Au3In4Sn2 (P3m1)

The starting structure is that of AuIn2 (Fm-3m), with 1/3 of the In replaced by Sn in one ordered arrangement.

Structure relaxed by r2SCAN in the program VASP. Relaxed separately: the machine-learned potential PET-OMat-S and TPSS (VASP).

Computing times, on virtual CPUs of a shared server
Method | k-points | One run
r2SCAN (VASP) | 7×7×3 | not given
r2SCAN (GPAW) | 7×7×3 | 7.6 min on 8 CPUs
TPSS (VASP) | 7×7×3 | not given
PET-OMat-S | n/a | under 1 s on 1 CPU
One run is the wall time to compute the 9-atom cell from scratch, at fixed geometry with those k-points, plus any analysis of its bands, orbitals and charges, which differs between methods.

The density of states is a broadened average over interpolated bands, and can be 20% or more from the value at the Fermi level itself. The k-mesh alone can make changes of about 3% in the density of states, so its trend here is hardly resolved.

data_Au3In4Sn2
_symmetry_space_group_name_H-M 'P3m1'
_symmetry_Int_Tables_number 156
_cell_length_a 4.653
_cell_length_b 4.653
_cell_length_c 11.633
_cell_angle_alpha 90
_cell_angle_beta 90
_cell_angle_gamma 120
loop_
_atom_site_label
_atom_site_fract_x
_atom_site_fract_y
_atom_site_fract_z
In1 0 0 0.756
In2 0.6667 0.3333 0.0806
In3 0.3333 0.6667 0.4192
In4 0.3333 0.6667 0.915
Sn1 0 0 0.2468
Sn2 0.6667 0.3333 0.5823
Au1 0 0 0.0009
Au2 0.6667 0.3333 0.3304
Au3 0.3333 0.6667 0.6688

Property | r2SCAN | PET-OMat-S | TPSS
Formation energy (eV/atom) | −0.230 | −0.214 | −0.162
Volume per atom (Å³) | 24.23 | 25.25 | 24.51
Bulk modulus (GPa) | n/a | 43 | n/a
Density of states at E_F (states/eV per atom) | 0.33 | n/a | 0.36

It has no band gap in r2SCAN.

At 0 K, PET-OMat-S finds no imaginary vibration in a supercell of 36 atoms.